Relaxed structures from a DFT study of interstitial H in As2Se3 (P21/c)

They can include metastable forms and reference structures, such as a clean host or a free molecule. Learned potentials proposed many of the starting structures, and made any amorphous part.

A periodic cell (As24HSe36, charge -1), relaxed in DD-RSH-CAM:
61
Lattice="0 9.9959 0 0.1042 0 12.0943 12.9675 0 0.0064" pbc="T T T"
As 3.762 6.908 0.104
As 8.074 6.851 0.145
As 12.376 6.82 0.158
Se 0.018 8.853 1.222
Se 4.39 8.928 1.194
Se 8.716 8.87 1.229
Se 10.639 2.114 1.449
Se 2.03 2.264 1.387
Se 6.214 2.155 1.468
Se 2.269 6.031 1.781
Se 6.525 6.03 1.822
Se 10.822 5.986 1.827
H 0.375 4.456 2.593
As 5.94 8.117 2.846
As 1.579 8.06 2.869
As 10.274 8.061 2.887
As 0.449 3.007 3.126
As 4.828 3.119 3.208
As 9.339 3.08 3.25
Se 4.2 1.001 4.137
Se 8.657 0.987 4.21
Se 0.264 6.916 4.558
Se 8.905 7.033 4.6
Se 4.567 7.091 4.561
Se 0.196 0.495 4.723
Se 11.024 3.687 4.837
Se 1.954 3.821 4.824
Se 6.436 3.834 4.853
As 2.625 1.77 5.836
As 7.1 1.8 5.882
As 11.543 1.605 5.992
As 1.537 8.238 6.16
As 10.342 8.182 6.207
As 5.943 8.277 6.182
Se 2.25 6.186 7.247
Se 6.589 6.242 7.239
Se 10.924 6.127 7.263
Se 4.168 3.011 7.422
Se 8.485 2.973 7.502
Se 12.826 2.955 7.586
Se 4.402 9.105 7.845
Se 12.992 8.991 7.892
Se 8.821 9.067 7.881
As 12.494 6.895 8.925
As 3.804 7.008 8.864
As 8.168 6.994 8.889
As 2.829 2.033 9.155
As 7.078 2.032 9.235
As 11.438 1.987 9.294
Se 2.247 4.135 10.143
Se 6.548 4.136 10.245
Se 10.785 4.089 10.256
Se 2.443 8.046 10.59
Se 6.818 8.043 10.608
Se 11.115 7.974 10.615
Se 4.38 1.283 10.85
Se 8.619 1.245 10.922
Se 13.024 1.297 10.954
As 4.961 3.326 11.909
As 0.742 3.375 11.88
As 9.284 3.277 11.967

A periodic cell (As24HSe36, atomic moments summing to 0.6 μB), relaxed in r2SCAN+rVV10:
61
Lattice="0 9.9959 0 0.1042 0 12.0943 12.9675 0 0.0064" pbc="T T T"
As 3.764 6.681 0.074
As 8.081 6.804 0.151
As 12.471 6.796 0.169
Se 4.222 8.748 1.238
Se 0.178 8.869 1.194
Se 8.737 8.857 1.188
Se 1.94 1.978 1.492
Se 6.289 2.024 1.478
Se 10.606 2.073 1.493
Se 2.316 5.602 1.617
Se 6.542 5.967 1.853
Se 10.932 5.986 1.884
As 1.671 7.976 2.835
As 5.898 8.069 2.849
As 10.311 8.107 2.864
As 4.876 3.048 3.186
As 0.559 3.06 3.197
As 9.197 3.098 3.204
H 1.969 9.371 3.476
Se 4.316 0.94 4.23
Se 8.622 0.985 4.221
Se 12.882 0.978 4.248
Se 4.544 7.048 4.594
Se 0.252 7.112 4.622
Se 8.908 7.104 4.585
Se 2.14 3.852 4.845
Se 6.427 3.864 4.857
Se 10.757 3.911 4.867
As 2.771 1.81 5.917
As 7.097 1.829 5.926
As 11.392 1.873 5.95
As 1.672 8.303 6.215
As 5.98 8.269 6.179
As 10.31 8.309 6.204
Se 2.313 6.226 7.215
Se 6.657 6.224 7.232
Se 10.954 6.257 7.256
Se 4.174 3.004 7.528
Se 8.492 3.053 7.532
Se 12.826 3.061 7.545
Se 0.154 9.137 7.925
Se 4.482 9.11 7.9
Se 8.774 9.146 7.907
As 3.884 6.983 8.885
As 8.203 7.025 8.911
As 12.538 7.015 8.927
As 2.782 1.947 9.241
As 7.11 2.006 9.251
As 11.425 2.032 9.26
Se 2.22 4.067 10.242
Se 6.488 4.105 10.26
Se 10.848 4.142 10.276
Se 2.468 7.97 10.596
Se 6.796 8.028 10.637
Se 11.153 8.022 10.665
Se 4.345 1.169 10.919
Se 8.685 1.24 10.924
Se 12.979 1.221 10.926
As 4.975 3.227 11.968
As 0.699 3.265 11.977
As 9.316 3.293 11.978
